Relaxed structures: Nb2W2Se5Te3

In Nb2W2Se5Te3, every Nb atom was replaced by Mo, Sn or Ta. Each began in the structure of Nb2W2Se5Te3, and the atoms and the lattice relaxed within its symmetry.

Mo2W2Se5Te3 (P3m1), relaxed in rev-vdW-DF2 (VASP):
{"group": "P3m1", "cell": {"a": 3.389, "c": 26.84}, "sites": [["Mo", "1a", 0, 0, 0.6216], ["Mo", "1b", "1/3", "2/3", 0.3831], ["Se", "1a", 0, 0, 0.4439], ["Se", "1a", 0, 0, 0.9367], ["Se", "1b", "1/3", "2/3", 0.1906], ["Se", "1b", "1/3", "2/3", 0.56], ["Se", "1b", "1/3", "2/3", 0.6829], ["Te", "1a", 0, 0, 0.3128], ["Te", "1a", 0, 0, 0.8049], ["Te", "1b", "1/3", "2/3", 0.0588], ["W", "1a", 0, 0, 0.1294], ["W", "1b", "1/3", "2/3", 0.8754]]}

Sn2W2Se5Te3 (P3m1), unstable to distortion according to a learned potential, relaxed in rev-vdW-DF2 (VASP):
{"group": "P3m1", "cell": {"a": 3.565, "c": 27.236}, "sites": [["Se", "1a", 0, 0, 0.456], ["Se", "1a", 0, 0, 0.9338], ["Se", "1b", "1/3", "2/3", 0.1775], ["Se", "1b", "1/3", "2/3", 0.5627], ["Se", "1b", "1/3", "2/3", 0.6943], ["Sn", "1a", 0, 0, 0.6285], ["Sn", "1b", "1/3", "2/3", 0.3921], ["Te", "1a", 0, 0, 0.2982], ["Te", "1a", 0, 0, 0.8088], ["Te", "1b", "1/3", "2/3", 0.0525], ["W", "1a", 0, 0, 0.1196], ["W", "1b", "1/3", "2/3", 0.876]]}

Ta2W2Se5Te3 (P3m1), relaxed in rev-vdW-DF2 (VASP):
{"group": "P3m1", "cell": {"a": 3.461, "c": 26.686}, "sites": [["Se", "1a", 0, 0, 0.4453], ["Se", "1a", 0, 0, 0.9362], ["Se", "1b", "1/3", "2/3", 0.1883], ["Se", "1b", "1/3", "2/3", 0.5599], ["Se", "1b", "1/3", "2/3", 0.6855], ["Ta", "1a", 0, 0, 0.6227], ["Ta", "1b", "1/3", "2/3", 0.3839], ["Te", "1a", 0, 0, 0.3107], ["Te", "1a", 0, 0, 0.8058], ["Te", "1b", "1/3", "2/3", 0.0579], ["W", "1a", 0, 0, 0.1278], ["W", "1b", "1/3", "2/3", 0.8758]]}
